Monoclinic Na2H2Te from first principles

Na2H2Te was built from K2H2Te (C2/c) by replacing K by Na.

We optimised the atoms and lattice with plane-wave HSE06 in our DFT code, keeping the symmetry. We then ran G0W0@r2SCAN (VASP) on the result. For comparison we relaxed it with the machine-learned potential PET-OMat-S.

Computing times, on virtual CPUs of a shared AMD EPYC server
Method | k-points | One run
HSE06 (our DFT code) | 6×6×3 | 72 s on 2 CPUs
r2SCAN (our DFT code) | 6×6×3 | 44 s on 1 CPU
HLE17 (VASP) | 6×6×3 | not given
mBJ (VASP) | 6×6×3 | not given
sX-LDA (VASP) | 3×3×2 | not given
G0W0@r2SCAN (VASP) | 4×4×2 | not given
evGW0@r2SCAN (VASP) | 4×4×2 | not given
PET-OMat-S | n/a | under 1 s on 1 CPU
One run is the wall time to compute the 10-atom cell from scratch, at fixed geometry with those k-points, plus any analysis of its bands, orbitals and charges, which differs between methods. Semilocal runs correct the energies, forces and stresses of sX-LDA (VASP) for a coarse k-mesh, and a single run's time leaves them out.

The G0W0@r2SCAN gap is rough, as its basis and k-mesh aren't fully converged. Spin-orbit coupling is left out of the properties listed below, though the crystal holds Te.

The crystal is monoclinic (C2/c). Its primitive cell in extended XYZ format, in Å:
10
Lattice="4.571 -2.5962 0.0025 4.571 2.5962 0.0025 -3.1778 0 8.4824" pbc="T T T"
H 3.484 -1.036 8.301
H 2.48 1.036 0.187
H 0.891 -1.036 4.428
H 5.073 1.036 4.059
Na 3.735 -1.362 5.315
Na 2.229 1.362 3.172
Na 0.64 -1.362 7.413
Na 5.324 1.362 1.074
Te 2.188 1.217 6.364
Te 3.777 -1.217 2.123

Property | HSE06 | G0W0@r2SCAN | PET-OMat-S
Band gap (eV) | 3.68 | 4.70 | n/a
Formation energy (eV/atom) | −0.609 | n/a | −0.559
Volume per atom (Å³) | 20.14 | n/a | 20.58
Bulk modulus (GPa) | 20 | n/a | 18
Shear modulus (GPa) | 9 | n/a | 7
Debye temperature from elasticity (K) | 215 | n/a | 194

In HSE06 the gap is indirect. The self-consistent evGW0@r2SCAN in the program VASP gives a band gap of 4.88 eV. PBEsol+D3(BJ) in the program GPAW disagrees on the volume per atom, giving 18.18 Å³.

At 0 K, PBEsol in our DFT code finds no imaginary vibration at the zone centre, though PBEsol in the program GPAW finds it unstable against strain.